Relaxed structures: Pt2Ge

In Pt2Ge, one Ge atom in 8 was replaced by Al, Sb or Bi. All runs used one cell of 24 atoms, in which the atoms and the lattice relaxed.

Pt2Ge (I4/mmm), relaxed in r2SCAN+SOC:
{"group": "I4/mmm", "cell": {"a": 3.963, "c": 6.335}, "sites": [["Ge", "2a", 0, 0, 0], ["Pt", "4d", 0, 0.5, 0.25]]}

Pt2Ge (I4/mmm), relaxed in HSE03:
{"group": "I4/mmm", "cell": {"a": 3.97, "c": 6.298}, "sites": [["Ge", "2a", 0, 0, 0], ["Pt", "4d", 0, 0.5, 0.25]]}

Pt2Ge (I4/mmm), relaxed in HSE06:
{"group": "I4/mmm", "cell": {"a": 3.969, "c": 6.279}, "sites": [["Ge", "2a", 0, 0, 0], ["Pt", "4d", 0, 0.5, 0.25]]}

Al substituting for Ge in Pt2Ge (I4/mmm), 1 in 8, relaxed in r2SCAN:
{"group": "I4/mmm", "cell": {"a": 7.969, "c": 12.489}, "sites": [["Al", "2a", 0, 0, 0], ["Ge", "2b", 0, 0, 0.5], ["Ge", "4c", 0, 0.5, 0], ["Ge", "8f", 0.25, 0.25, 0.25], ["Pt", "16n", 0, 0.2497, 0.1247], ["Pt", "16n", 0, 0.2498, 0.3752]]}

Al substituting for Ge in Pt2Ge (I4/mmm), 1 in 8, relaxed in PBEsol:
{"group": "I4/mmm", "cell": {"a": 7.941, "c": 12.433}, "sites": [["Al", "2a", 0, 0, 0], ["Ge", "2b", 0, 0, 0.5], ["Ge", "4c", 0, 0.5, 0], ["Ge", "8f", 0.25, 0.25, 0.25], ["Pt", "16n", 0, 0.2498, 0.3752], ["Pt", "16n", 0, 0.2498, 0.1248]]}

Al substituting for Ge in Pt2Ge (I4/mmm), 1 in 8, relaxed in r2SCAN+SOC:
{"group": "I4/mmm", "cell": {"a": 7.975, "c": 12.444}, "sites": [["Al", "2a", 0, 0, 0], ["Ge", "2b", 0, 0, 0.5], ["Ge", "4c", 0, 0.5, 0], ["Ge", "8f", 0.25, 0.25, 0.25], ["Pt", "16n", 0, 0.2497, 0.1247], ["Pt", "16n", 0, 0.2498, 0.3752]]}

Al substituting for Ge in Pt2Ge (I4/mmm), 1 in 8, relaxed in HSE06:
{"group": "I4/mmm", "cell": {"a": 7.972, "c": 12.389}, "sites": [["Al", "2a", 0, 0, 0], ["Ge", "2b", 0, 0, 0.5], ["Ge", "4c", 0, 0.5, 0], ["Ge", "8f", 0.25, 0.25, 0.25], ["Pt", "16n", 0, 0.2497, 0.3752], ["Pt", "16n", 0, 0.2499, 0.1249]]}

Sb substituting for Ge in Pt2Ge (I4/mmm), 1 in 8, relaxed in r2SCAN:
{"group": "I4/mmm", "cell": {"a": 7.937, "c": 12.935}, "sites": [["Ge", "2b", 0, 0, 0.5], ["Ge", "4c", 0, 0.5, 0], ["Ge", "8f", 0.25, 0.25, 0.25], ["Pt", "16n", 0, 0.249, 0.3762], ["Pt", "16n", 0, 0.2558, 0.1317], ["Sb", "2a", 0, 0, 0]]}

Sb substituting for Ge in Pt2Ge (I4/mmm), 1 in 8, relaxed in PBEsol:
{"group": "I4/mmm", "cell": {"a": 7.897, "c": 12.915}, "sites": [["Ge", "2b", 0, 0, 0.5], ["Ge", "4c", 0, 0.5, 0], ["Ge", "8f", 0.25, 0.25, 0.25], ["Pt", "16n", 0, 0.249, 0.3761], ["Pt", "16n", 0, 0.2558, 0.1317], ["Sb", "2a", 0, 0, 0]]}

Sb substituting for Ge in Pt2Ge (I4/mmm), 1 in 8, relaxed in r2SCAN+SOC:
{"group": "I4/mmm", "cell": {"a": 7.924, "c": 12.965}, "sites": [["Ge", "2b", 0, 0, 0.5], ["Ge", "4c", 0, 0.5, 0], ["Ge", "8f", 0.25, 0.25, 0.25], ["Pt", "16n", 0, 0.2491, 0.3762], ["Pt", "16n", 0, 0.2557, 0.1318], ["Sb", "2a", 0, 0, 0]]}

Sb substituting for Ge in Pt2Ge (I4/mmm), 1 in 8, relaxed in HSE06:
{"group": "I4/mmm", "cell": {"a": 7.929, "c": 12.867}, "sites": [["Ge", "2b", 0, 0, 0.5], ["Ge", "4c", 0, 0.5, 0], ["Ge", "8f", 0.25, 0.25, 0.25], ["Pt", "16n", 0, 0.2491, 0.3763], ["Pt", "16n", 0, 0.2554, 0.1316], ["Sb", "2a", 0, 0, 0]]}

Bi substituting for Ge in Pt2Ge (I4/mmm), 1 in 8, relaxed in r2SCAN:
{"group": "Fmm2", "cell": {"a": 11.242, "b": 13.038, "c": 11.245}, "sites": [["Bi", "4a", 0, 0, 0.9812], ["Ge", "4a", 0, 0, 0.5004], ["Ge", "8b", 0.25, 0.25, 0.0104], ["Ge", "8c", 0, 0.2442, 0.2423], ["Ge", "8d", 0.2422, 0, 0.7579], ["Pt", "16e", 0.1235, 0.1223, 0.625], ["Pt", "16e", 0.1246, 0.1213, 0.3766], ["Pt", "16e", 0.1302, 0.1261, 0.1296], ["Pt", "16e", 0.1307, 0.1475, 0.8691]]}

Bi substituting for Ge in Pt2Ge (I4/mmm), 1 in 8, relaxed in PBEsol:
{"group": "Fmm2", "cell": {"a": 11.176, "b": 12.994, "c": 11.178}, "sites": [["Bi", "4a", 0, 0, 0.9721], ["Ge", "4a", 0, 0, 0.4992], ["Ge", "8b", 0.25, 0.25, 0.0159], ["Ge", "8c", 0, 0.2422, 0.2375], ["Ge", "8d", 0.2389, 0, 0.7624], ["Pt", "16e", 0.1234, 0.1211, 0.6255], ["Pt", "16e", 0.1248, 0.1214, 0.3766], ["Pt", "16e", 0.1298, 0.1205, 0.1289], ["Pt", "16e", 0.1307, 0.1523, 0.8693]]}

Bi substituting for Ge in Pt2Ge (I4/mmm), 1 in 8, relaxed in r2SCAN+SOC:
{"group": "Fmm2", "cell": {"a": 11.221, "b": 13.054, "c": 11.225}, "sites": [["Bi", "4a", 0, 0, 0.9792], ["Ge", "4a", 0, 0, 0.4999], ["Ge", "8b", 0.25, 0.25, 0.0117], ["Ge", "8c", 0, 0.2439, 0.2412], ["Ge", "8d", 0.2416, 0, 0.7589], ["Pt", "16e", 0.1236, 0.1219, 0.6251], ["Pt", "16e", 0.1247, 0.1215, 0.3765], ["Pt", "16e", 0.1299, 0.1248, 0.1294], ["Pt", "16e", 0.1305, 0.1485, 0.8694]]}

Bi substituting for Ge in Pt2Ge (I4/mmm), 1 in 8, relaxed in HSE03:
{"group": "Fmm2", "cell": {"a": 11.244, "b": 12.938, "c": 11.249}, "sites": [["Bi", "4a", 0, 0, 0.9763], ["Ge", "4a", 0, 0, 0.502], ["Ge", "8b", 0.25, 0.25, 0.0122], ["Ge", "8c", 0, 0.2418, 0.2409], ["Ge", "8d", 0.2387, 0, 0.7596], ["Pt", "16e", 0.1232, 0.123, 0.6253], ["Pt", "16e", 0.1249, 0.1197, 0.3766], ["Pt", "16e", 0.1302, 0.123, 0.129], ["Pt", "16e", 0.1303, 0.1503, 0.8692]]}

Bi substituting for Ge in Pt2Ge (I4/mmm), 1 in 8, relaxed in HSE06:
{"group": "Fmm2", "cell": {"a": 11.248, "b": 12.884, "c": 11.254}, "sites": [["Bi", "4a", 0, 0, 0.9756], ["Ge", "4a", 0, 0, 0.5024], ["Ge", "8b", 0.25, 0.25, 0.0123], ["Ge", "8c", 0, 0.2414, 0.2409], ["Ge", "8d", 0.2381, 0, 0.7598], ["Pt", "16e", 0.1232, 0.1233, 0.6253], ["Pt", "16e", 0.1249, 0.1193, 0.3767], ["Pt", "16e", 0.1302, 0.1226, 0.129], ["Pt", "16e", 0.1302, 0.1508, 0.8691]]}
